Relaxed structures: Rh2Ni3

Films of Rh2Ni3 were cut with (0001) or (10-11) faces. Each has the bulk's composition, and bare surfaces. Indices refer to the conventional cell of the ordered crystal (R-3m). On the cubic axes of the simpler crystal in which Ni and Rh aren't told apart, (0001) is of the type {111} and (10-11) is of the type {733}. The in-plane lattice was held at the bulk's, and all atoms relaxed.

Rh2Ni3 (R-3m), spin-polarized, relaxed in r2SCAN:
{"group": "R-3m", "cell": {"a": 2.603, "c": 31.047}, "sites": [["Ni", "3a", 0, 0, 0], ["Ni", "6c", 0, 0, 0.198], ["Rh", "6c", 0, 0, 0.401]]}

The (0001) surface of Rh2Ni3 (R-3m), 10.3 Å film, spin-polarized, relaxed in r2SCAN:
5
Lattice="2.6032 0 0 -1.3016 2.2544 0 0 0 21.3376" pbc="T T F"
Ni 0 0 6.488
Rh 0 1.503 8.563
Ni 1.302 0.751 10.669
Rh 0 0 12.775
Ni 0 1.503 14.849

The (0001) surface of Rh2Ni3 (R-3m), 10.3 Å film, spin-polarized, relaxed in PBEsol:
5
Lattice="2.587 0 0 -1.2935 2.2404 0 0 0 21.3376" pbc="T T F"
Ni 0 0 6.525
Rh 0 1.494 8.575
Ni 1.294 0.747 10.669
Rh 0 0 12.762
Ni 0 1.494 14.812

The (10-11) surface of Rh2Ni3 (R-3m), 8.9 Å film, spin-polarized, relaxed in r2SCAN:
20
Lattice="2.6032 0 0 -1.3016 10.376 0 0 0 21.496" pbc="T T F"
Rh 1.302 8.201 6.535
Ni 0 4.144 7.236
Ni 0 10.183 7.483
Ni 1.302 6.009 7.927
Rh 0 1.866 8.138
Rh 0 8.003 8.774
Ni 1.302 3.92 9.242
Ni 1.302 10.039 9.672
Ni 0 5.822 10.124
Rh 1.302 1.703 10.445
Rh 1.302 7.856 11.051
Ni 0 3.737 11.372
Ni 0 9.896 11.824
Ni 1.302 5.638 12.254
Rh 0 1.556 12.722
Rh 0 7.692 13.358
Ni 1.302 3.549 13.569
Ni 1.302 9.752 14.013
Ni 0 5.415 14.26
Rh 1.302 1.357 14.961
